Relaxed structures: Al2O3

In Al2O3, one Al atom in 16 was replaced by Cd, Ce or Er. All runs used one cell of 40 atoms, in which the atoms and the lattice relaxed.

Al2O3 (Pbcn), relaxed in PBEsol:
{"group": "Pbcn", "cell": {"a": 7.03, "b": 4.812, "c": 4.95}, "sites": [["Al", "8d", 0.1097, 0.2478, 0.0311], ["O", "4c", 0, 0.0497, 0.75], ["O", "8d", 0.1538, 0.3927, 0.3977]]}

Cd substituting for Al in Al2O3 (Pbcn), 1 in 16, spin-polarized, relaxed in PBEsol:
40
Lattice="-0.0462 4.8782 5.0166 -0.0176 -4.8295 4.9694 7.1145 -0.0209 -0.0451" pbc="T T T"
O 6.967 -0.335 1.31
O 2.415 -0.49 1.913
O 1.059 1.944 2.233
Al 4.339 -1.224 2.297
Al 6.273 1.216 2.324
Al 0.787 -1.204 2.653
Al 2.771 1.226 2.654
O 6.004 -1.931 2.987
O 4.598 0.515 2.968
O 5.951 2.933 3.007
O 3.529 -2.171 3.677
O 7.021 0.266 3.739
O 3.538 2.661 3.708
O 1.098 -1.677 4.441
O 2.439 0.566 4.452
O 1.062 2.989 4.565
Al 4.313 -3.627 4.776
Al 6.287 -1.191 4.805
Al 4.311 1.242 4.812
Al 6.271 3.634 4.816
Al 2.787 -1.172 5.091
Al 0.746 1.22 5.149
Al 2.78 3.618 5.11
Cd 0.942 -3.645 5.201
O 5.864 -2.877 5.517
O 4.603 -0.502 5.454
O 5.974 1.911 5.493
O 4.613 4.325 5.499
O 3.426 -2.673 6.158
O -0.038 -0.215 6.247
O 3.509 2.216 6.204
O 2.435 -0.497 6.899
O 1.047 1.917 7.029
Al 4.291 -1.193 7.287
Al 6.292 1.22 7.289
Al 2.775 1.231 7.581
Al 0.76 -1.136 7.654
O 4.647 0.557 7.903
O 7 0.161 8.648
O 2.617 0.431 9.27

Cd substituting for Al in Al2O3 (Pbcn), 1 in 16, spin-polarized, relaxed in r2SCAN:
40
Lattice="-0.0499 4.8695 5.0125 -0.0203 -4.8146 4.9591 7.1035 -0.0215 -0.0497" pbc="T T T"
O 6.958 -0.338 1.305
O 2.403 -0.482 1.908
O 1.055 1.944 2.235
Al 4.327 -1.22 2.29
Al 6.259 1.217 2.321
Al 0.781 -1.204 2.65
Al 2.767 1.225 2.652
O 5.993 -1.925 2.974
O 4.587 0.512 2.96
O 5.933 2.924 2.995
O 3.525 -2.161 3.668
O 7.003 0.271 3.731
O 3.53 2.658 3.703
O 1.1 -1.67 4.429
O 2.431 0.568 4.447
O 1.06 2.982 4.563
Al 4.301 -3.614 4.768
Al 6.275 -1.184 4.794
Al 4.295 1.242 4.806
Al 6.26 3.627 4.808
Al 2.783 -1.164 5.08
Al 0.737 1.22 5.142
Al 2.776 3.612 5.1
Cd 0.943 -3.634 5.193
O 4.59 -0.497 5.442
O 5.852 -2.868 5.497
O 5.957 1.911 5.478
O 4.607 4.319 5.492
O 3.41 -2.666 6.144
O -0.042 -0.211 6.236
O 3.497 2.215 6.194
O 2.427 -0.49 6.889
O 1.042 1.917 7.022
Al 4.275 -1.183 7.274
Al 6.281 1.222 7.277
Al 0.747 -1.129 7.639
Al 2.772 1.231 7.57
O 4.639 0.56 7.882
O 6.987 0.162 8.629
O 2.617 0.432 9.253

Ce substituting for Al in Al2O3 (Pbcn), 1 in 16, spin-polarized, relaxed in PBEsol:
40
Lattice="-0.0636 4.9312 5.0744 -0.0353 -4.857 5.0026 7.146 -0.0207 -0.0704" pbc="T T T"
O 6.923 -0.319 1.349
O 2.373 -0.452 1.883
Al 4.385 -1.241 2.303
Al 6.255 1.223 2.364
O 1.052 1.984 2.357
Al 0.741 -1.202 2.662
Al 2.777 1.246 2.706
O 6.025 -1.969 3.028
O 4.571 0.507 2.979
O 5.937 2.939 3.011
O 3.522 -2.189 3.676
O 3.551 2.678 3.718
O 6.971 0.323 3.786
O 1.094 -1.585 4.446
O 2.443 0.616 4.495
O 1.052 3.061 4.691
Al 4.352 -3.643 4.771
Al 6.3 -1.152 4.819
Al 4.332 1.263 4.843
Al 6.274 3.678 4.888
Al 2.794 -1.123 5.098
Al 2.816 3.619 5.134
Ce 1.053 -3.661 5.226
Al 0.719 1.253 5.191
O 5.891 -2.88 5.538
O 4.599 -0.501 5.477
O 5.977 1.954 5.548
O 4.604 4.367 5.54
O 3.363 -2.728 6.143
O 7.083 -0.212 6.238
O 3.514 2.259 6.239
O 2.438 -0.498 6.919
O 1.035 1.938 7.145
Al 4.285 -1.169 7.343
Al 6.306 1.234 7.34
Al 2.799 1.239 7.585
Al 0.682 -1.142 7.732
O 4.654 0.594 7.908
O 6.963 0.137 8.694
O 2.699 0.373 9.25

Ce substituting for Al in Al2O3 (Pbcn), 1 in 16, spin-polarized, relaxed in r2SCAN:
40
Lattice="-0.0658 4.9292 5.0761 -0.0383 -4.8426 4.9922 7.1407 -0.0202 -0.0741" pbc="T T T"
O 6.923 -0.321 1.349
O 2.372 -0.448 1.887
Al 4.371 -1.235 2.301
Al 6.248 1.219 2.362
O 1.057 1.989 2.358
Al 0.745 -1.205 2.654
Al 2.775 1.25 2.706
O 6.018 -1.962 3.019
O 4.564 0.508 2.97
O 5.929 2.931 3
O 3.521 -2.182 3.672
O 3.551 2.679 3.717
O 6.954 0.339 3.787
O 1.1 -1.559 4.432
O 2.44 0.624 4.49
O 1.053 3.055 4.698
Al 4.339 -3.629 4.77
Al 6.291 -1.136 4.805
Al 4.32 1.271 4.841
Al 6.27 3.678 4.895
Al 2.794 -1.107 5.091
Al 2.819 3.616 5.128
Ce 1.047 -3.642 5.202
Al 0.712 1.256 5.186
O 5.876 -2.865 5.522
O 4.592 -0.489 5.463
O 5.965 1.961 5.545
O 4.602 4.367 5.54
O 3.359 -2.713 6.136
O 7.074 -0.205 6.225
O 3.505 2.263 6.236
O 2.437 -0.485 6.909
O 1.032 1.939 7.153
Al 4.276 -1.158 7.332
Al 6.296 1.24 7.332
Al 2.802 1.239 7.579
Al 0.66 -1.138 7.719
O 4.648 0.598 7.89
O 6.947 0.134 8.678
O 2.701 0.382 9.244

Er substituting for Al in Al2O3 (Pbcn), 1 in 16, spin-polarized, relaxed in PBEsol:
40
Lattice="-0.0583 4.8865 5.0442 -0.0403 -4.8299 4.9891 7.103 -0.013 -0.0701" pbc="T T T"
O 6.901 -0.303 1.322
O 2.336 -0.425 1.849
Al 4.374 -1.226 2.284
Al 6.246 1.225 2.346
O 1.032 1.96 2.297
Al 0.726 -1.195 2.671
Al 2.752 1.239 2.684
O 5.99 -1.948 3.006
O 4.558 0.513 2.964
O 5.915 2.944 3.003
O 3.505 -2.149 3.648
O 3.522 2.664 3.692
O 6.973 0.283 3.758
O 1.082 -1.708 4.451
O 2.422 0.583 4.467
O 1.049 3.029 4.629
Al 4.313 -3.617 4.749
Al 6.283 -1.184 4.814
Al 4.303 1.24 4.821
Al 6.248 3.664 4.844
Al 2.757 -1.153 5.082
Al 2.79 3.608 5.107
Al 0.717 1.238 5.177
Er 1.022 -3.691 5.277
O 5.88 -2.888 5.517
O 4.576 -0.515 5.468
O 5.946 1.932 5.506
O 4.571 4.339 5.496
O 3.315 -2.726 6.104
O 3.494 2.237 6.207
O -0.058 -0.207 6.289
O 2.421 -0.497 6.904
O 1.029 1.93 7.061
Al 4.256 -1.154 7.314
Al 6.279 1.224 7.318
Al 2.753 1.248 7.569
Al 0.701 -1.134 7.713
O 4.619 0.586 7.91
O 6.972 0.19 8.689
O 2.602 0.419 9.243

Er substituting for Al in Al2O3 (Pbcn), 1 in 16, spin-polarized, relaxed in r2SCAN:
40
Lattice="-0.0606 4.8802 5.041 -0.0424 -4.8155 4.9779 7.0959 -0.0132 -0.0732" pbc="T T T"
O 6.896 -0.305 1.318
O 2.332 -0.42 1.849
Al 4.363 -1.221 2.28
Al 6.238 1.223 2.342
O 1.033 1.965 2.296
Al 0.72 -1.194 2.665
Al 2.751 1.239 2.682
O 5.982 -1.941 2.995
O 4.553 0.513 2.955
O 5.904 2.937 2.995
O 3.502 -2.142 3.641
O 3.518 2.662 3.686
O 6.961 0.291 3.752
O 1.082 -1.693 4.441
O 2.417 0.585 4.46
O 1.05 3.022 4.629
Al 4.302 -3.606 4.74
Al 6.276 -1.175 4.803
Al 4.292 1.241 4.815
Al 6.241 3.659 4.841
Al 2.756 -1.144 5.072
Al 2.79 3.601 5.098
Al 0.709 1.24 5.171
Er 1.024 -3.679 5.266
O 5.868 -2.876 5.499
O 4.57 -0.508 5.455
O 5.934 1.934 5.497
O 4.566 4.334 5.489
O 3.306 -2.717 6.09
O 3.485 2.237 6.198
O -0.061 -0.203 6.279
O 2.419 -0.487 6.891
O 1.026 1.93 7.058
Al 4.247 -1.142 7.302
Al 6.271 1.227 7.308
Al 2.752 1.249 7.557
Al 0.688 -1.126 7.699
O 4.614 0.59 7.893
O 6.96 0.19 8.67
O 2.6 0.423 9.227
